Relaxed structures: BaO

In BaO, every Ba atom was replaced by Be or Pb. Each began in the structure of BaO, and the atoms and the lattice relaxed within its symmetry.

BaO (Fm-3m), relaxed in N12 (VASP):
{"group": "Fm-3m", "cell": {"a": 5.5}, "sites": [["Ba", "4a", 0, 0, 0], ["O", "4b", 0, 0, 0.5]]}

BaO (Fm-3m), relaxed in LDA (ABINIT):
{"group": "Fm-3m", "cell": {"a": 5.452}, "sites": [["Ba", "4a", 0, 0, 0], ["O", "4b", 0, 0, 0.5]]}

BaO (Fm-3m), relaxed in LAK (VASP):
{"group": "Fm-3m", "cell": {"a": 5.602}, "sites": [["Ba", "4a", 0, 0, 0], ["O", "4b", 0, 0, 0.5]]}

BaO (Fm-3m), relaxed in PBE0 (VASP):
{"group": "Fm-3m", "cell": {"a": 5.529}, "sites": [["Ba", "4a", 0, 0, 0], ["O", "4b", 0, 0, 0.5]]}

BeO (Fm-3m), unstable to distortion according to a learned potential, relaxed in N12 (VASP):
{"group": "Fm-3m", "cell": {"a": 3.595}, "sites": [["Be", "4a", 0, 0, 0], ["O", "4b", 0, 0, 0.5]]}

BeO (Fm-3m), unstable to distortion according to a learned potential, relaxed in LDA (ABINIT):
{"group": "Fm-3m", "cell": {"a": 3.577}, "sites": [["Be", "4a", 0, 0, 0], ["O", "4b", 0, 0, 0.5]]}

BeO (Fm-3m), unstable to distortion according to a learned potential, relaxed in LAK (VASP):
{"group": "Fm-3m", "cell": {"a": 3.636}, "sites": [["Be", "4a", 0, 0, 0], ["O", "4b", 0, 0, 0.5]]}

BeO (Fm-3m), unstable to distortion according to a learned potential, relaxed in PBE0 (VASP):
{"group": "Fm-3m", "cell": {"a": 3.611}, "sites": [["Be", "4a", 0, 0, 0], ["O", "4b", 0, 0, 0.5]]}

PbO (Fm-3m), unstable to distortion according to a learned potential, relaxed in N12 (VASP):
{"group": "Fm-3m", "cell": {"a": 5.196}, "sites": [["O", "4b", 0, 0, 0.5], ["Pb", "4a", 0, 0, 0]]}

PbO (Fm-3m), unstable to distortion according to a learned potential, relaxed in LDA (ABINIT):
{"group": "Fm-3m", "cell": {"a": 5.129}, "sites": [["O", "4b", 0, 0, 0.5], ["Pb", "4a", 0, 0, 0]]}

PbO (Fm-3m), unstable to distortion according to a learned potential, relaxed in LAK (VASP):
{"group": "Fm-3m", "cell": {"a": 5.315}, "sites": [["O", "4b", 0, 0, 0.5], ["Pb", "4a", 0, 0, 0]]}

PbO (Fm-3m), unstable to distortion according to a learned potential, relaxed in PBE0 (VASP):
{"group": "Fm-3m", "cell": {"a": 5.201}, "sites": [["O", "4b", 0, 0, 0.5], ["Pb", "4a", 0, 0, 0]]}

PbO (Fm-3m), held on the lattice of BaO, relaxed in N12 (VASP):
{"group": "Fm-3m", "cell": {"a": 5.5}, "sites": [["O", "4b", 0, 0, 0.5], ["Pb", "4a", 0, 0, 0]]}

PbO (Fm-3m), held on the lattice of BaO, relaxed in LDA (ABINIT):
{"group": "Fm-3m", "cell": {"a": 5.452}, "sites": [["O", "4b", 0, 0, 0.5], ["Pb", "4a", 0, 0, 0]]}

PbO (Fm-3m), held on the lattice of BaO, relaxed in LAK (VASP):
{"group": "Fm-3m", "cell": {"a": 5.602}, "sites": [["O", "4b", 0, 0, 0.5], ["Pb", "4a", 0, 0, 0]]}

PbO (Fm-3m), held on the lattice of BaO, relaxed in PBE0 (VASP):
{"group": "Fm-3m", "cell": {"a": 5.528}, "sites": [["O", "4b", 0, 0, 0.5], ["Pb", "4a", 0, 0, 0]]}
